Trigonal K2CuCoH6 from first principles

The starting structure is a calculated one, made by putting other elements into a structure from the Materials Project or the Crystallography Open Database and relaxing it with the learned potential PET-OMat.

Method
The geometry is from r2SCAN (our DFT code, 500 eV cutoff) under symmetry constraints. Single-point runs followed with rev-vdW-DF2+SOC (VASP). Values from the hybrid HSE06 (our DFT code) and PBEsol (our DFT code) follow a separate relaxation.

Computing times, on virtual CPUs of a shared AMD EPYC server
Method | k-points | One run
r2SCAN (our DFT code) | 6×6×7 | 37 s on 1 CPU
r2SCAN (VASP) | 6×6×7 | not given
PBEsol (our DFT code) | 6×6×7 | 20 s on 1 CPU
rev-vdW-DF2+SOC (VASP) | 6×6×7 | not given
r2SCAN+rVV10 (VASP) | 6×6×7 | not given
N12-SX (VASP) | 4×4×4 | not given
HSE06 (our DFT code) | 6×6×7 | 43 s on 4 CPUs
PBEsol+DMFT (w2dynamics) | 8×8×8 | not given
One run is the wall time to compute the 10-atom cell from scratch, at fixed geometry with those k-points, plus any analysis of its bands, orbitals and charges, which differs between methods. DMFT's k-points and times are for primitive cells, which can have fewer atoms, and one run covers its bands and all the iterations of its loop.

The properties listed below are for a state with no moment on Co.

Structure
The crystal is trigonal (P-3m1). Its primitive cell in extended XYZ format, in Å:
10
Lattice="4.8267 -2.787 0.0715 4.8267 2.787 0.0715 -0.069 0 4.6586" pbc="T T T"
H 1.195 0 3.729
H 8.39 0 1.073
H 5.437 -1.705 1.029
H 4.147 1.705 3.773
H 4.147 -1.705 3.773
H 5.437 1.705 1.029
K 3.201 0 1.183
K 6.383 0 3.618
Co 0 0 0
Cu -0.034 0 2.329

Properties
Property | r2SCAN | HSE06 | PBEsol | rev-vdW-DF2+SOC
Band gap (eV) | 1.51 | 2.74 | 1.22 | 1.33
Formation energy (eV/atom) | −0.246 | −0.244 | −0.244 | n/a
Volume per atom (Å³) | 12.54 | 12.88 | 12.39 | n/a
Bulk modulus (GPa) | 31 | 27 | 30 | n/a
Harmonic-mean electron mass (m_e) | 0.838 | 0.779 | 0.804 | n/a
Shear modulus (GPa) | 17 | 15 | 17 | n/a
Debye temperature from elasticity (K) | 357 | 338 | 353 | n/a
Highest TO phonon at Γ (cm⁻¹) | n/a | 1728 | 1716 | n/a

In r2SCAN the gap is direct. Dynamical mean-field theory (PBEsol+DMFT in w2dynamics; U = 7.3 eV and J = 0.88 eV on Co d) describes the paramagnet at 600 K. Such results depend on U and J, and a gap is typically 0.6 eV off. The paramagnet is an insulator, whose states are 42% Co d just below the gap and 37% just above. It has a gap of about 1.2 eV and no large unscreened d moment.

Stability
At 0 K, PBEsol finds no imaginary vibration at the zone centre.